Relaxed structures: MgSc3Ni2

Films of MgSc3Ni2 were cut with (110) or (101) faces. Each has the bulk's composition, and bare surfaces. Indices refer to the conventional cell of the ordered crystal (P4/mmm). The in-plane lattice was held at the bulk's, and all atoms relaxed.

MgSc3Ni2 (P4/mmm), relaxed in PBEsol:
{"group": "P4/mmm", "cell": {"a": 3.144, "c": 10.819}, "sites": [["Mg", "1d", 0.5, 0.5, 0.5], ["Ni", "2h", 0.5, 0.5, 0.1469], ["Sc", "1a", 0, 0, 0], ["Sc", "2g", 0, 0, 0.2834]]}

MgSc3Ni2 (P4/mmm), relaxed in r2SCAN+rVV10:
{"group": "P4/mmm", "cell": {"a": 3.157, "c": 10.887}, "sites": [["Mg", "1d", 0.5, 0.5, 0.5], ["Ni", "2h", 0.5, 0.5, 0.1463], ["Sc", "1a", 0, 0, 0], ["Sc", "2g", 0, 0, 0.2836]]}

The (110) surface of MgSc3Ni2 (P4/mmm), 8.9 Å film, relaxed in r2SCAN:
24
Lattice="10.9241 0 0 0 4.4787 0 0 0 19.67" pbc="T T F"
Sc 3.069 2.239 6.438
Sc 7.855 2.239 6.438
Mg 5.462 0 6.519
Sc 0 2.239 6.467
Ni 1.603 0 6.785
Ni 9.321 0 6.785
Ni 1.638 2.239 8.607
Ni 9.287 2.239 8.607
Sc 3.121 0 8.725
Sc 7.803 0 8.725
Mg 5.462 2.239 8.664
Sc 0 0 8.753
Sc 0 2.239 10.917
Sc 3.121 2.239 10.945
Sc 7.803 2.239 10.945
Mg 5.462 0 11.006
Ni 1.638 0 11.063
Ni 9.287 0 11.063
Ni 1.603 2.239 12.885
Ni 9.321 2.239 12.885
Sc 0 0 13.203
Sc 3.069 0 13.232
Sc 7.855 0 13.232
Mg 5.462 2.239 13.151

The (110) surface of MgSc3Ni2 (P4/mmm), 8.9 Å film, relaxed in PBEsol:
24
Lattice="10.8194 0 0 0 4.4467 0 0 0 19.67" pbc="T T F"
Mg 5.41 0 6.524
Sc 0 2.223 6.485
Sc 3.04 2.223 6.461
Sc 7.779 2.223 6.461
Ni 1.584 0 6.808
Ni 9.236 0 6.808
Ni 1.626 2.223 8.597
Ni 9.193 2.223 8.597
Sc 3.095 0 8.737
Sc 7.724 0 8.737
Mg 5.41 2.223 8.672
Sc 0 0 8.767
Sc 0 2.223 10.903
Sc 3.095 2.223 10.933
Sc 7.724 2.223 10.933
Mg 5.41 0 10.998
Ni 1.626 0 11.073
Ni 9.193 0 11.073
Ni 1.584 2.223 12.862
Ni 9.236 2.223 12.862
Mg 5.41 2.223 13.146
Sc 0 0 13.185
Sc 3.04 0 13.209
Sc 7.779 0 13.209

The (110) surface of MgSc3Ni2 (P4/mmm), 8.9 Å film, relaxed in r2SCAN+rVV10:
24
Lattice="10.891 0 0 0 4.464 0 0 0 19.67" pbc="T T F"
Sc 3.06 2.232 6.44
Sc 7.831 2.232 6.44
Mg 5.446 0 6.514
Sc 0 2.232 6.468
Ni 1.596 0 6.794
Ni 9.295 0 6.794
Ni 1.63 2.232 8.615
Ni 9.261 2.232 8.615
Sc 3.116 0 8.729
Sc 7.775 0 8.729
Mg 5.446 2.232 8.664
Sc 0 0 8.759
Sc 0 2.232 10.911
Sc 3.116 2.232 10.941
Sc 7.775 2.232 10.941
Mg 5.446 0 11.006
Ni 1.63 0 11.055
Ni 9.261 0 11.055
Ni 1.596 2.232 12.876
Ni 9.295 2.232 12.876
Sc 0 0 13.202
Sc 3.06 0 13.23
Sc 7.831 0 13.23
Mg 5.446 2.232 13.156

The (101) surface of MgSc3Ni2 (P4/mmm), 9.1 Å film, relaxed in r2SCAN:
18
Lattice="11.3739 0 0 0 3.1669 0 0 0 21.1711" pbc="T T F"
Sc 7.572 0 6.756
Ni 1.327 1.583 6.858
Mg 4.71 1.583 7.293
Sc 10.671 0 7.566
Ni 8.631 1.583 8.453
Sc 2.183 0 8.55
Sc 6.65 0 9.612
Ni 0.216 1.583 9.585
Sc 9.602 0 10.586
Mg 3.915 1.583 10.586
Sc 1.18 0 11.559
Ni 7.614 1.583 11.586
Sc 5.648 0 12.621
Ni 10.573 1.583 12.718
Sc 8.533 0 13.605
Mg 3.12 1.583 13.878
Ni 6.504 1.583 14.313
Sc 0.258 0 14.415

The (101) surface of MgSc3Ni2 (P4/mmm), 9.1 Å film, relaxed in PBEsol:
18
Lattice="11.267 0 0 0 3.1443 0 0 0 21.1711" pbc="T T F"
Sc 7.503 0 6.782
Ni 1.302 1.572 6.905
Mg 4.655 1.572 7.296
Sc 10.562 0 7.593
Ni 8.53 1.572 8.493
Sc 2.163 0 8.58
Sc 6.582 0 9.612
Ni 0.215 1.572 9.599
Sc 9.512 0 10.586
Mg 3.879 1.572 10.586
Sc 1.175 0 11.559
Ni 7.542 1.572 11.573
Sc 5.594 0 12.591
Ni 10.494 1.572 12.678
Sc 8.462 0 13.579
Mg 3.102 1.572 13.875
Ni 6.455 1.572 14.266
Sc 0.254 0 14.389

The (101) surface of MgSc3Ni2 (P4/mmm), 9.1 Å film, relaxed in r2SCAN+rVV10:
18
Lattice="11.3392 0 0 0 3.1565 0 0 0 21.1711" pbc="T T F"
Sc 7.555 0 6.76
Ni 1.336 1.578 6.869
Mg 4.687 1.578 7.275
Sc 10.644 0 7.571
Ni 8.611 1.578 8.47
Sc 2.181 0 8.563
Sc 6.623 0 9.606
Ni 0.215 1.578 9.593
Sc 9.573 0 10.586
Mg 3.903 1.578 10.586
Sc 1.184 0 11.565
Ni 7.592 1.578 11.578
Sc 5.626 0 12.608
Ni 10.535 1.578 12.701
Sc 8.502 0 13.6
Mg 3.12 1.578 13.896
Ni 6.471 1.578 14.302
Sc 0.252 0 14.411
